Relaxed structures: C6H5ClN2

In C6H5ClN2, every Cl atom was replaced by F, Br or I. Each began in the structure of C6H5ClN2, and the atoms and the lattice relaxed within its symmetry.

C6H5ClN2 (P-1), relaxed in r2SCAN+D4 (our DFT code):
{"group": "P-1", "cell": {"a": 6.36, "b": 7.364, "c": 8.132, "alpha": 64.19, "beta": 69.99, "gamma": 75.24}, "sites": [["C", "2i", 0.2607, 0.847, 0.7818], ["C", "2i", 0.2875, 0.8078, 0.4932], ["C", "2i", 0.3018, 0.3376, 0.2279], ["C", "2i", 0.3607, 0.8196, 0.9187], ["C", "2i", 0.3862, 0.7768, 0.6382], ["C", "2i", 0.3918, 0.3176, 0.3672], ["Cl", "2i", 0.1808, 0.3154, 0.8226], ["H", "2i", 0.0906, 0.9224, 0.7872], ["H", "2i", 0.1326, 0.4109, 0.2187], ["H", "2i", 0.2743, 0.8664, 0.0363], ["H", "2i", 0.2931, 0.3696, 0.4801], ["H", "2i", 0.3488, 0.287, 0.9864], ["N", "2i", 0.2048, 0.8415, 0.3751], ["N", "2i", 0.4272, 0.2704, 0.0902]]}

C6H5ClN2 (P-1), relaxed in LDA (CP2K):
{"group": "P-1", "cell": {"a": 6.285, "b": 7.156, "c": 7.841, "alpha": 116.73, "beta": 95.92, "gamma": 105.29}, "sites": [["C", "2i", 0.2526, 0.3682, 0.2173], ["C", "2i", 0.2826, 0.7039, 0.5143], ["C", "2i", 0.3039, 0.4361, 0.7765], ["C", "2i", 0.3532, 0.255, 0.0752], ["C", "2i", 0.3799, 0.5865, 0.3634], ["C", "2i", 0.3951, 0.3132, 0.6328], ["Cl", "2i", 0.1752, 0.8654, 0.1833], ["H", "2i", 0.0784, 0.2847, 0.2146], ["H", "2i", 0.1298, 0.369, 0.7872], ["H", "2i", 0.2635, 0.0852, 0.9522], ["H", "2i", 0.2936, 0.1428, 0.5143], ["H", "2i", 0.3485, 0.7368, 0.0267], ["N", "2i", 0.2024, 0.7924, 0.641], ["N", "2i", 0.4315, 0.6453, 0.9175]]}

C6H5FN2 (P-1), relaxed in r2SCAN+D4 (our DFT code):
{"group": "P-1", "cell": {"a": 5.977, "b": 6.997, "c": 7.787, "alpha": 67.79, "beta": 71.03, "gamma": 76.54}, "sites": [["C", "2i", 0.2692, 0.3516, 0.216], ["C", "2i", 0.2778, 0.8517, 0.7965], ["C", "2i", 0.2897, 0.8025, 0.5005], ["C", "2i", 0.3668, 0.3271, 0.3629], ["C", "2i", 0.3913, 0.8207, 0.9356], ["C", "2i", 0.4016, 0.7747, 0.6456], ["F", "2i", 0.2045, 0.3283, 0.8112], ["H", "2i", 0.0923, 0.4343, 0.2126], ["H", "2i", 0.1006, 0.9356, 0.8031], ["H", "2i", 0.2671, 0.3836, 0.481], ["H", "2i", 0.2813, 0.3092, 0.9174], ["H", "2i", 0.3035, 0.8742, 0.0576], ["N", "2i", 0.193, 0.8267, 0.386], ["N", "2i", 0.3882, 0.2795, 0.0702]]}

C6H5FN2 (P-1), relaxed in HSE06+D3(BJ) (our DFT code):
{"group": "P-1", "cell": {"a": 6.081, "b": 7.214, "c": 7.772, "alpha": 67.5, "beta": 71.79, "gamma": 75.31}, "sites": [["C", "2i", 0.2737, 0.3526, 0.2172], ["C", "2i", 0.2809, 0.8523, 0.7925], ["C", "2i", 0.2874, 0.8073, 0.496], ["C", "2i", 0.3724, 0.3261, 0.3643], ["C", "2i", 0.395, 0.8181, 0.9324], ["C", "2i", 0.4001, 0.7771, 0.6425], ["F", "2i", 0.2014, 0.335, 0.8103], ["H", "2i", 0.0988, 0.4356, 0.2132], ["H", "2i", 0.1059, 0.9366, 0.798], ["H", "2i", 0.2758, 0.3823, 0.4816], ["H", "2i", 0.2771, 0.3147, 0.915], ["H", "2i", 0.3097, 0.8704, 0.0539], ["N", "2i", 0.1934, 0.8329, 0.3797], ["N", "2i", 0.3882, 0.2824, 0.0723]]}

C6H5FN2 (P-1), relaxed in LDA (CP2K):
{"group": "P-1", "cell": {"a": 5.908, "b": 6.734, "c": 7.483, "alpha": 67.47, "beta": 71.6, "gamma": 76.05}, "sites": [["C", "2i", 0.2571, 0.3637, 0.22], ["C", "2i", 0.2834, 0.855, 0.7978], ["C", "2i", 0.2859, 0.8114, 0.4914], ["C", "2i", 0.3617, 0.3308, 0.3718], ["C", "2i", 0.4014, 0.8163, 0.9423], ["C", "2i", 0.404, 0.7769, 0.6403], ["F", "2i", 0.2067, 0.3487, 0.7934], ["H", "2i", 0.0756, 0.4547, 0.2167], ["H", "2i", 0.103, 0.9471, 0.8041], ["H", "2i", 0.2651, 0.3834, 0.501], ["H", "2i", 0.2829, 0.3243, 0.9239], ["H", "2i", 0.3158, 0.867, 0.0738], ["N", "2i", 0.1815, 0.8441, 0.3729], ["N", "2i", 0.3759, 0.2917, 0.067]]}

C6H5BrN2 (P-1), relaxed in rVV10 (our DFT code):
{"group": "P-1", "cell": {"a": 6.526, "b": 7.554, "c": 8.186, "alpha": 63.88, "beta": 70.92, "gamma": 75.4}, "sites": [["Br", "2i", 0.1666, 0.33, 0.8097], ["C", "2i", 0.2449, 0.8589, 0.7766], ["C", "2i", 0.2816, 0.8197, 0.4862], ["C", "2i", 0.3312, 0.3289, 0.2159], ["C", "2i", 0.337, 0.8319, 0.9184], ["C", "2i", 0.3699, 0.7868, 0.6378], ["C", "2i", 0.4151, 0.3098, 0.3581], ["H", "2i", 0.0803, 0.9359, 0.7748], ["H", "2i", 0.1669, 0.4012, 0.2013], ["H", "2i", 0.2507, 0.8796, 0.0332], ["H", "2i", 0.3163, 0.3642, 0.4668], ["H", "2i", 0.3827, 0.2762, 0.978], ["N", "2i", 0.2127, 0.8574, 0.3585], ["N", "2i", 0.457, 0.2593, 0.0825]]}

C6H5BrN2 (P-1), relaxed in r2SCAN+D4 (our DFT code):
{"group": "P-1", "cell": {"a": 6.464, "b": 7.612, "c": 8.232, "alpha": 64.24, "beta": 71.45, "gamma": 76.27}, "sites": [["Br", "2i", 0.1698, 0.3257, 0.8119], ["C", "2i", 0.2536, 0.8571, 0.7762], ["C", "2i", 0.2849, 0.8213, 0.4893], ["C", "2i", 0.3259, 0.3302, 0.2162], ["C", "2i", 0.3476, 0.828, 0.9164], ["C", "2i", 0.3758, 0.7872, 0.6387], ["C", "2i", 0.4109, 0.3091, 0.3576], ["H", "2i", 0.0901, 0.9335, 0.7748], ["H", "2i", 0.1627, 0.4027, 0.2014], ["H", "2i", 0.2634, 0.8748, 0.0297], ["H", "2i", 0.3146, 0.3621, 0.4651], ["H", "2i", 0.3728, 0.2806, 0.9808], ["N", "2i", 0.2124, 0.8584, 0.3652], ["N", "2i", 0.4485, 0.2628, 0.0846]]}

C6H5BrN2 (P-1), relaxed in LDA (CP2K):
{"group": "P-1", "cell": {"a": 6.468, "b": 7.384, "c": 7.945, "alpha": 62.33, "beta": 71.42, "gamma": 74.76}, "sites": [["Br", "2i", 0.1631, 0.3335, 0.804], ["C", "2i", 0.2418, 0.8598, 0.7776], ["C", "2i", 0.283, 0.8239, 0.4798], ["C", "2i", 0.3328, 0.3308, 0.207], ["C", "2i", 0.333, 0.8308, 0.9249], ["C", "2i", 0.3689, 0.7877, 0.6376], ["C", "2i", 0.4152, 0.3102, 0.3547], ["H", "2i", 0.0741, 0.9402, 0.7721], ["H", "2i", 0.1653, 0.4061, 0.189], ["H", "2i", 0.244, 0.8783, 0.0434], ["H", "2i", 0.3133, 0.364, 0.4672], ["H", "2i", 0.3828, 0.2804, 0.9628], ["N", "2i", 0.2162, 0.8666, 0.3446], ["N", "2i", 0.4602, 0.262, 0.0724]]}

C6H5IN2 (P-1), relaxed in r2SCAN+D4 (our DFT code):
{"group": "P-1", "cell": {"a": 6.111, "b": 7.471, "c": 9.201, "alpha": 70.58, "beta": 72.27, "gamma": 79.8}, "sites": [["C", "2i", 0.2674, 0.8317, 0.4828], ["C", "2i", 0.2845, 0.8499, 0.7387], ["C", "2i", 0.2919, 0.3594, 0.2937], ["C", "2i", 0.3856, 0.7886, 0.6037], ["C", "2i", 0.3994, 0.3169, 0.4135], ["C", "2i", 0.4023, 0.8035, 0.8544], ["H", "2i", 0.12, 0.9332, 0.7538], ["H", "2i", 0.1279, 0.443, 0.2931], ["H", "2i", 0.308, 0.3245, 0.076], ["H", "2i", 0.3194, 0.3617, 0.5196], ["H", "2i", 0.3382, 0.8467, 0.9619], ["I", "2i", 0.1883, 0.2956, 0.8632], ["N", "2i", 0.1687, 0.8668, 0.3865], ["N", "2i", 0.3935, 0.2986, 0.1649]]}

C6H5IN2 (P-1), relaxed in HSE06+D3(BJ) (our DFT code):
{"group": "P-1", "cell": {"a": 6.125, "b": 7.439, "c": 9.127, "alpha": 70.39, "beta": 72.37, "gamma": 79.17}, "sites": [["C", "2i", 0.2681, 0.8309, 0.4807], ["C", "2i", 0.2828, 0.8493, 0.7386], ["C", "2i", 0.293, 0.3604, 0.2913], ["C", "2i", 0.3856, 0.7876, 0.6036], ["C", "2i", 0.3992, 0.3179, 0.4128], ["C", "2i", 0.3996, 0.8029, 0.8558], ["H", "2i", 0.1175, 0.933, 0.753], ["H", "2i", 0.1284, 0.4447, 0.2897], ["H", "2i", 0.3113, 0.3249, 0.0728], ["H", "2i", 0.3176, 0.3627, 0.5197], ["H", "2i", 0.3336, 0.8468, 0.9639], ["I", "2i", 0.1872, 0.298, 0.8615], ["N", "2i", 0.1711, 0.8663, 0.3832], ["N", "2i", 0.3962, 0.299, 0.1626]]}

C6H5IN2 (P-1), relaxed in LDA (CP2K):
{"group": "P-1", "cell": {"a": 6.025, "b": 7.277, "c": 8.844, "alpha": 70.8, "beta": 72.85, "gamma": 81.29}, "sites": [["C", "2i", 0.2662, 0.8446, 0.4716], ["C", "2i", 0.2664, 0.8593, 0.7412], ["C", "2i", 0.3114, 0.3531, 0.2801], ["C", "2i", 0.3741, 0.797, 0.6026], ["C", "2i", 0.3769, 0.8127, 0.8661], ["C", "2i", 0.412, 0.3109, 0.4085], ["H", "2i", 0.1005, 0.9462, 0.7511], ["H", "2i", 0.1458, 0.4388, 0.2746], ["H", "2i", 0.3048, 0.8589, 0.9775], ["H", "2i", 0.3255, 0.356, 0.5196], ["H", "2i", 0.3335, 0.3155, 0.0521], ["I", "2i", 0.173, 0.3033, 0.8527], ["N", "2i", 0.1757, 0.8871, 0.3646], ["N", "2i", 0.4193, 0.2909, 0.1478]]}
